TaFe3 (Pm-3m)

This crystal was modelled from VCo3 (Pm-3m) by replacing Co by Fe, then replacing V by Ta.

How was it computed?
PBEsol: plane-wave DFT (VASP), gave the structure
r2SCAN+SOC: meta-GGA DFT (VASP), at the PBEsol geometry
MACE-MPA-0: machine-learned potential, relaxed for itself
r2SCAN: meta-GGA DFT (GPAW), relaxed for itself

Computing times, on virtual CPUs of a shared Intel Xeon server
Method | k-points | One run
PBEsol (VASP) | 10×10×10 | not given
r2SCAN (GPAW) | 10×10×10 | 3.3 min on 4 CPUs
r2SCAN+SOC (VASP) | 10×10×10 | not given
MS-B86bl (VASP) | 10×10×10 | not given
MACE-MPA-0 | n/a | under 1 s on 1 CPU
PBEsol+DMFT (w2dynamics) | 18×18×18 | not given
One run is the wall time to compute the 4-atom cell from scratch, at fixed geometry with those k-points, plus any analysis of its bands, orbitals and charges, which differs between methods. DMFT's k-points and times are for primitive cells, which can have fewer atoms, and one run covers its bands and all the iterations of its loop.

The Fermi velocity is from interpolated bands, which at times puts it 10 to 20% too low. The density of states is a broadened average over interpolated bands, and can be 20% or more from the value at the Fermi level itself. Bulk TaFe3 was computed with parallel spins. At its relaxed geometry under PBEsol, the lower of two antiparallel starts ends about 30 meV per magnetic atom higher, and no other order was tried.

Where are the atoms?
The crystal is cubic (Pm-3m). Its primitive cell in POSCAR format:
TaFe3
1.0
3.6267 0 0
0 3.6267 0
0 0 3.6267
Ta Fe
1 3
Direct
0 0 0
0 0.5 0.5
0.5 0 0.5
0.5 0.5 0

What does the calculation predict?
Formation energy (eV/atom): PBEsol gives −0.078, MACE-MPA-0 gives −0.042
Spin moment per atom (μB): PBEsol gives 0.71, r2SCAN+SOC gives 1.21, r2SCAN gives 1.21
Volume per atom (Å³): PBEsol gives 11.93, MACE-MPA-0 gives 12.60
Bulk modulus (GPa): PBEsol gives 246
Density of states at E_F (states/eV per atom): PBEsol gives 1.07, r2SCAN+SOC gives 0.85, r2SCAN gives 0.93
Shear modulus (GPa): PBEsol gives 87
Debye temperature from elasticity (K): PBEsol gives 392
Mean Fermi velocity (10⁵ m/s): PBEsol gives 3.4, r2SCAN gives 2.2

It has no band gap in PBEsol, and the states at the Fermi level are mainly Fe d. LDA in the program GPAW has no result, as it didn't converge within the allowed steps. The hybrid HSE06 in the program VASP has no result, as it failed a test of convergence. Dynamical mean-field theory (PBEsol+DMFT in w2dynamics; U = 6.6 eV and J = 0.82 eV on Fe d) describes the paramagnet at 600 K. Such results depend on U and J. The paramagnet is a metal whose quasiparticles are damped, so its mass enhancement is rough. It has a mass enhancement of 2.1 and unscreened d moments of up to 0.7 μB.

What is known of its stability?
At 0 K, r2SCAN finds it unstable against strain.